Relaxed structures: S

A uniaxial stress strained pure S along [001]. Positive strain is tensile. The atoms and the rest of the lattice relaxed, so that the only stress is the imposed one.

S (P21/c), relaxed in HSE06+D3 (VASP):
{"group": "P2_1/c", "cell": {"a": 10.801, "b": 7.473, "c": 16.262, "beta": 129.71}, "sites": [["S", "4e", 0.0063, 0.5609, 0.8137], ["S", "4e", 0.1459, 0.5162, 0.1597], ["S", "4e", 0.1644, 0.5465, 0.6548], ["S", "4e", 0.2147, 0.082, 0.4103], ["S", "4e", 0.2665, 0.7348, 0.2536], ["S", "4e", 0.2924, 0.5469, 0.5151], ["S", "4e", 0.3308, 0.0536, 0.1462], ["S", "4e", 0.3472, 0.5223, 0.0605], ["S", "4e", 0.4535, 0.7488, 0.5652]]}

S (P21/c), relaxed in rev-vdW-DF2 (VASP):
{"group": "P2_1/c", "cell": {"a": 10.503, "b": 7.244, "c": 15.228, "beta": 129.38}, "sites": [["S", "4e", 0.0077, 0.5806, 0.8107], ["S", "4e", 0.1499, 0.5033, 0.1593], ["S", "4e", 0.1558, 0.5392, 0.6502], ["S", "4e", 0.2175, 0.0826, 0.4075], ["S", "4e", 0.2724, 0.7338, 0.2602], ["S", "4e", 0.3032, 0.5339, 0.5071], ["S", "4e", 0.328, 0.0788, 0.1429], ["S", "4e", 0.3658, 0.5214, 0.0719], ["S", "4e", 0.4773, 0.7426, 0.5722]]}

S (P21/c), relaxed in r2SCAN+D3(BJ) (VASP):
{"group": "P2_1/c", "cell": {"a": 10.536, "b": 7.239, "c": 15.375, "beta": 129.41}, "sites": [["S", "4e", 0.0072, 0.5769, 0.8105], ["S", "4e", 0.1493, 0.5031, 0.1607], ["S", "4e", 0.1581, 0.5423, 0.6511], ["S", "4e", 0.2159, 0.0812, 0.4074], ["S", "4e", 0.2707, 0.7323, 0.2582], ["S", "4e", 0.3025, 0.535, 0.5095], ["S", "4e", 0.3278, 0.073, 0.1433], ["S", "4e", 0.3615, 0.5224, 0.0682], ["S", "4e", 0.4718, 0.7431, 0.5702]]}

S (P21/c), -1.2% uniaxial strain along [001], relaxed in HSE06+D3 (VASP):
{"group": "P2_1/c", "cell": {"a": 10.785, "b": 7.479, "c": 16.073, "beta": 129.36}, "sites": [["S", "4e", 0.0075, 0.5602, 0.8136], ["S", "4e", 0.1445, 0.516, 0.1589], ["S", "4e", 0.164, 0.5472, 0.6544], ["S", "4e", 0.2149, 0.0831, 0.4102], ["S", "4e", 0.2656, 0.7338, 0.2535], ["S", "4e", 0.2932, 0.5481, 0.5136], ["S", "4e", 0.33, 0.0535, 0.1453], ["S", "4e", 0.3479, 0.5221, 0.0613], ["S", "4e", 0.454, 0.7499, 0.0646]]}

S (P21/c), -1.2% uniaxial strain along [001], relaxed in rev-vdW-DF2 (VASP):
{"group": "P2_1/c", "cell": {"a": 10.505, "b": 7.247, "c": 15.046, "beta": 129.01}, "sites": [["S", "4e", 0.0089, 0.5808, 0.811], ["S", "4e", 0.1491, 0.5021, 0.1585], ["S", "4e", 0.1556, 0.5411, 0.6493], ["S", "4e", 0.2168, 0.0836, 0.4073], ["S", "4e", 0.2716, 0.732, 0.2602], ["S", "4e", 0.3046, 0.5366, 0.5055], ["S", "4e", 0.3274, 0.0774, 0.1417], ["S", "4e", 0.3664, 0.52, 0.073], ["S", "4e", 0.4779, 0.7453, 0.5719]]}

S (P21/c), -1.2% uniaxial strain along [001], relaxed in r2SCAN+D3(BJ) (VASP):
{"group": "P2_1/c", "cell": {"a": 10.539, "b": 7.241, "c": 15.185, "beta": 129.0}, "sites": [["S", "4e", 0.0086, 0.5769, 0.8106], ["S", "4e", 0.1486, 0.5013, 0.1603], ["S", "4e", 0.158, 0.5448, 0.6501], ["S", "4e", 0.215, 0.0829, 0.4072], ["S", "4e", 0.2698, 0.7301, 0.2582], ["S", "4e", 0.3046, 0.5376, 0.5081], ["S", "4e", 0.3273, 0.0712, 0.1422], ["S", "4e", 0.3616, 0.5207, 0.0691], ["S", "4e", 0.4725, 0.7466, 0.5699]]}

S (P21/c), -2.4% uniaxial strain along [001], relaxed in HSE06+D3 (VASP):
{"group": "P2_1/c", "cell": {"a": 10.775, "b": 7.476, "c": 15.877, "beta": 128.98}, "sites": [["S", "4e", 0.0086, 0.5601, 0.8139], ["S", "4e", 0.1427, 0.5163, 0.1574], ["S", "4e", 0.1632, 0.5467, 0.6533], ["S", "4e", 0.2151, 0.0834, 0.4102], ["S", "4e", 0.2638, 0.7338, 0.2529], ["S", "4e", 0.295, 0.5478, 0.512], ["S", "4e", 0.3296, 0.0544, 0.1443], ["S", "4e", 0.3489, 0.5228, 0.0622], ["S", "4e", 0.455, 0.7494, 0.0641]]}

S (P21/c), -2.4% uniaxial strain along [001], relaxed in rev-vdW-DF2 (VASP):
{"group": "P2_1/c", "cell": {"a": 10.504, "b": 7.251, "c": 14.864, "beta": 128.62}, "sites": [["S", "4e", 0.0102, 0.5813, 0.8118], ["S", "4e", 0.148, 0.5016, 0.1575], ["S", "4e", 0.1549, 0.5424, 0.6483], ["S", "4e", 0.2167, 0.0838, 0.4074], ["S", "4e", 0.2703, 0.7309, 0.26], ["S", "4e", 0.3057, 0.5383, 0.5038], ["S", "4e", 0.3263, 0.0768, 0.1405], ["S", "4e", 0.3672, 0.5197, 0.0742], ["S", "4e", 0.4785, 0.7468, 0.5715]]}

S (P21/c), -2.4% uniaxial strain along [001], relaxed in r2SCAN+D3(BJ) (VASP):
{"group": "P2_1/c", "cell": {"a": 10.543, "b": 7.245, "c": 15.0, "beta": 128.62}, "sites": [["S", "4e", 0.0099, 0.5771, 0.8112], ["S", "4e", 0.1476, 0.5005, 0.1594], ["S", "4e", 0.1574, 0.5463, 0.649], ["S", "4e", 0.2145, 0.0834, 0.4073], ["S", "4e", 0.2685, 0.7288, 0.258], ["S", "4e", 0.3061, 0.5393, 0.5064], ["S", "4e", 0.3264, 0.0704, 0.141], ["S", "4e", 0.3621, 0.5203, 0.0702], ["S", "4e", 0.473, 0.7485, 0.5696]]}

S (P21/c), -3.6% uniaxial strain along [001], relaxed in HSE06+D3 (VASP):
{"group": "P2_1/c", "cell": {"a": 10.77, "b": 7.481, "c": 15.682, "beta": 128.59}, "sites": [["S", "4e", 0.01, 0.5594, 0.8142], ["S", "4e", 0.1411, 0.5165, 0.1562], ["S", "4e", 0.1628, 0.547, 0.6525], ["S", "4e", 0.2151, 0.0845, 0.4101], ["S", "4e", 0.2624, 0.7333, 0.2525], ["S", "4e", 0.2968, 0.5492, 0.5105], ["S", "4e", 0.3294, 0.054, 0.1434], ["S", "4e", 0.3495, 0.5223, 0.0631], ["S", "4e", 0.4558, 0.7475, 0.0636]]}

S (P21/c), -3.6% uniaxial strain along [001], relaxed in rev-vdW-DF2 (VASP):
{"group": "P2_1/c", "cell": {"a": 10.5, "b": 7.259, "c": 14.681, "beta": 128.24}, "sites": [["S", "4e", 0.0112, 0.5819, 0.8124], ["S", "4e", 0.1473, 0.5009, 0.1565], ["S", "4e", 0.1541, 0.544, 0.647], ["S", "4e", 0.2163, 0.0837, 0.4074], ["S", "4e", 0.2693, 0.7296, 0.2598], ["S", "4e", 0.3068, 0.5403, 0.5019], ["S", "4e", 0.3252, 0.0759, 0.1391], ["S", "4e", 0.3681, 0.5195, 0.0753], ["S", "4e", 0.4792, 0.7483, 0.5712]]}

S (P21/c), -3.6% uniaxial strain along [001], relaxed in r2SCAN+D3(BJ) (VASP):
{"group": "P2_1/c", "cell": {"a": 10.546, "b": 7.25, "c": 14.816, "beta": 128.23}, "sites": [["S", "4e", 0.0109, 0.5773, 0.8116], ["S", "4e", 0.1467, 0.0003, 0.6586], ["S", "4e", 0.1569, 0.5479, 0.6478], ["S", "4e", 0.2139, 0.0841, 0.4072], ["S", "4e", 0.2674, 0.7275, 0.2577], ["S", "4e", 0.3075, 0.5414, 0.5047], ["S", "4e", 0.3256, 0.0693, 0.1398], ["S", "4e", 0.3625, 0.5196, 0.0712], ["S", "4e", 0.4736, 0.7493, 0.0692]]}

S (P21/c), -3.6% uniaxial strain along [001], other dimensions held, relaxed in HSE06+D3 (VASP):
{"group": "P2_1/c", "cell": {"a": 10.644, "b": 7.473, "c": 15.683, "beta": 128.7}, "sites": [["S", "4e", 0.0091, 0.5625, 0.8139], ["S", "4e", 0.1433, 0.5159, 0.1568], ["S", "4e", 0.1604, 0.5469, 0.6523], ["S", "4e", 0.2173, 0.0809, 0.4104], ["S", "4e", 0.264, 0.7339, 0.2529], ["S", "4e", 0.2957, 0.5458, 0.5105], ["S", "4e", 0.3278, 0.0574, 0.1431], ["S", "4e", 0.3522, 0.5258, 0.0635], ["S", "4e", 0.4585, 0.7474, 0.5644]]}

S (P21/c), -3.6% uniaxial strain along [001], other dimensions held, relaxed in rev-vdW-DF2 (VASP):
{"group": "P2_1/c", "cell": {"a": 10.353, "b": 7.243, "c": 14.681, "beta": 128.36}, "sites": [["S", "4e", 0.0099, 0.5856, 0.8119], ["S", "4e", 0.1502, 0.0003, 0.6571], ["S", "4e", 0.151, 0.5444, 0.6466], ["S", "4e", 0.2176, 0.0812, 0.4072], ["S", "4e", 0.2712, 0.73, 0.2602], ["S", "4e", 0.305, 0.5375, 0.5014], ["S", "4e", 0.3231, 0.079, 0.1383], ["S", "4e", 0.3704, 0.5218, 0.0755], ["S", "4e", 0.4818, 0.7441, 0.5717]]}

S (P21/c), -3.6% uniaxial strain along [001], other dimensions held, relaxed in r2SCAN+D3(BJ) (VASP):
{"group": "P2_1/c", "cell": {"a": 10.384, "b": 7.238, "c": 14.816, "beta": 128.35}, "sites": [["S", "4e", 0.0097, 0.581, 0.8115], ["S", "4e", 0.1494, 0.0002, 0.6587], ["S", "4e", 0.1536, 0.5471, 0.6476], ["S", "4e", 0.2162, 0.0803, 0.4074], ["S", "4e", 0.2692, 0.7289, 0.258], ["S", "4e", 0.3051, 0.5377, 0.5042], ["S", "4e", 0.3233, 0.0736, 0.139], ["S", "4e", 0.3658, 0.5232, 0.0717], ["S", "4e", 0.4764, 0.7447, 0.5697]]}
